Relaxed structures: CrNiGe

One point defect at a time was put into CrNiGe: Ni-on-Cr antisite; Ge vacancy; O interstitial. The perfect cell has 24 atoms. Its lattice was held, and the atoms relaxed.

CrNiGe (Cmcm), spin-polarized, relaxed in PBEsol:
{"group": "Cmcm", "cell": {"a": 4.077, "b": 6.981, "c": 5.13}, "sites": [["Cr", "4a", 0, 0, 0], ["Ge", "4c", 0, 0.3337, 0.75], ["Ni", "4c", 0, 0.3327, 0.25]]}

CrNiGe (Cmcm), spin-polarized, relaxed in r2SCAN:
{"group": "Cmcm", "cell": {"a": 4.133, "b": 7.017, "c": 5.291}, "sites": [["Cr", "4a", 0, 0, 0], ["Ge", "4c", 0, 0.3333, 0.75], ["Ni", "4c", 0, 0.3326, 0.25]]}

A neutral Ni-on-Cr antisite in CrNiGe (Cmcm), 24-atom cell, spin-polarized, relaxed in PBEsol:
{"group": "C2/m", "cell": {"a": 10.261, "b": 8.153, "c": 8.664, "beta": 126.31}, "sites": [["Cr", "2b", 0, 0.5, 0], ["Cr", "4f", 0.25, 0.25, 0.5], ["Cr", "4h", 0, 0.2497, 0.5], ["Cr", "4i", 0.2449, 0.5, 0.0008], ["Ge", "4i", 0.0406, 0, 0.3318], ["Ge", "4i", 0.0417, 0.5, 0.3335], ["Ge", "8j", 0.205, 0.2472, 0.1657], ["Ni", "2a", 0, 0, 0], ["Ni", "4i", 0.2087, 0.5, 0.6671], ["Ni", "4i", 0.2097, 0, 0.667], ["Ni", "8j", 0.0423, 0.2484, 0.8331]]}

A neutral Ni-on-Cr antisite in CrNiGe (Cmcm), 24-atom cell, spin-polarized, relaxed in r2SCAN (doubtful):
{"group": "C2/m", "cell": {"a": 10.582, "b": 8.265, "c": 8.789, "beta": 127.02}, "sites": [["Cr", "2b", 0, 0.5, 0], ["Cr", "4f", 0.25, 0.25, 0.5], ["Cr", "4h", 0, 0.2481, 0.5], ["Cr", "4i", 0.2485, 0.5, 0.0015], ["Ge", "4i", 0.0401, 0.5, 0.3329], ["Ge", "4i", 0.0416, 0, 0.3289], ["Ge", "8j", 0.2035, 0.2464, 0.1652], ["Ni", "2a", 0, 0, 0], ["Ni", "4i", 0.2088, 0.5, 0.6659], ["Ni", "4i", 0.2099, 0, 0.6664], ["Ni", "8j", 0.04, 0.2497, 0.8328]]}

A neutral Ge vacancy in CrNiGe (Cmcm), 24-atom cell, spin-polarized, relaxed in PBEsol:
23
Lattice="4.0766 0 -5.1303 4.0766 0 5.1303 -4.0766 -6.9812 0" pbc="T T T"
Cr 0 -6.943 -2.545
Cr 2.001 -3.507 -2.527
Ni -2.006 -5.784 -1.283
Ni 2.006 -5.784 -1.283
Ge 4.077 -4.656 -1.282
Ni 0 -2.398 -1.281
Ni 4.077 -2.327 -1.28
Ge 2.037 -1.159 -1.284
Ge 6.116 -1.159 -1.284
Cr 0 -6.941 -0.023
Cr -2 -3.508 -0.038
Cr 2 -3.508 -0.038
Ni 4.077 -4.655 1.196
Ge 0 -2.346 1.239
Ge -2.038 -5.798 1.282
Ge 2.038 -5.798 1.282
Ge 4.077 -2.347 1.329
Ni 2.039 -1.158 1.281
Ni 6.114 -1.158 1.281
Ni 0 -4.655 1.371
Cr 2.076 -3.507 2.604
Cr 4.077 -0.013 2.581
Cr 4.077 -0.013 5.114

A neutral Ge vacancy in CrNiGe (Cmcm), 24-atom cell, spin-polarized, relaxed in r2SCAN:
23
Lattice="4.1327 0 -5.2912 4.1327 0 5.2912 -4.1327 -7.0174 0" pbc="T T T"
Cr 0 -6.945 -2.628
Cr 2 -3.533 -2.617
Ni -2.112 -5.856 -1.322
Ni 2.112 -5.856 -1.322
Ge 4.133 -4.675 -1.325
Ni 0 -2.351 -1.321
Ni 4.133 -2.341 -1.32
Ge 2.079 -1.179 -1.324
Ge 6.187 -1.179 -1.324
Cr 0 -6.944 -0.018
Cr -2 -3.534 -0.029
Cr 2 -3.534 -0.029
Cr 0 -0.029 0
Ni 4.133 -4.668 1.147
Ge -2.067 -5.823 1.324
Ge 2.067 -5.823 1.324
Ge 0 -2.353 1.297
Ni 2.067 -1.162 1.321
Ni 6.199 -1.162 1.321
Ge 4.133 -2.354 1.352
Ni 0 -4.668 1.498
Cr 4.133 -0.03 2.644
Cr 2.133 -3.533 2.674

A neutral O interstitial in CrNiGe (Cmcm), 24-atom cell, spin-polarized, relaxed in PBEsol:
25
Lattice="4.0766 0 -5.1303 4.0766 0 5.1303 -4.0766 -6.9812 0" pbc="T T T"
Cr 4.093 -0.028 -5.069
Ge 3.754 -2.241 -3.783
Cr 2.063 -3.548 -2.492
Cr 4.091 -0.026 -2.522
Ni 2.072 -5.896 -1.287
Ge 4.127 -4.699 -1.289
Ni -2.005 -5.891 -1.178
Ge 0.05 -4.698 -1.175
Ni 0.032 -2.353 -1.241
Ni 4.105 -2.355 -1.225
Ge 2.056 -1.22 -1.238
Ge 6.132 -1.223 -1.222
Cr 2.162 -3.685 -0.091
Cr -2.005 -3.545 0.033
Cr 4.112 -0.012 0.008
Ge -2.035 -5.778 1.334
Ge 2.072 -5.824 1.336
Ni 0.013 -4.718 1.334
Ni 4.105 -4.68 1.332
O 1.454 -2.724 1.327
Ge 4.16 -2.383 1.334
Ni 5.979 -1.069 1.326
Ni 2.243 -1.02 1.339
Cr 4.116 -0.012 2.659
Cr 2.163 -3.676 2.754

A neutral O interstitial in CrNiGe (Cmcm), 24-atom cell, spin-polarized, relaxed in r2SCAN:
25
Lattice="4.1327 0 -5.2912 4.1327 0 5.2912 -4.1327 -7.0174 0" pbc="T T T"
Cr 2.074 -3.535 -5.241
Cr 4.131 -0.034 -5.234
Cr 2.073 -3.538 -2.589
Cr 4.129 -0.029 -2.597
Ni 2.1 -5.929 -1.427
Ge 4.156 -4.746 -1.316
Ni 0.011 -2.392 -1.29
Ni 4.144 -2.391 -1.258
Ge 2.085 -1.231 -1.259
Ge 6.218 -1.232 -1.282
Ge 0.022 -4.746 -1.218
Ni -2.033 -5.929 -1.101
Cr 2.115 -3.742 -0.075
Cr 4.23 -0.026 0.018
Ge 2.087 -5.884 1.367
Ge -2.106 -5.757 1.379
Ni -0.016 -4.764 1.376
Ni 4.112 -4.651 1.372
O 1.579 -2.643 1.378
Ge -0.229 -2.335 1.383
Ge 4.227 -2.326 1.377
Ni 6.166 -1.128 1.374
Ni 2.304 -0.921 1.369
Cr 4.23 -0.024 2.732
Cr 2.115 -3.749 2.826
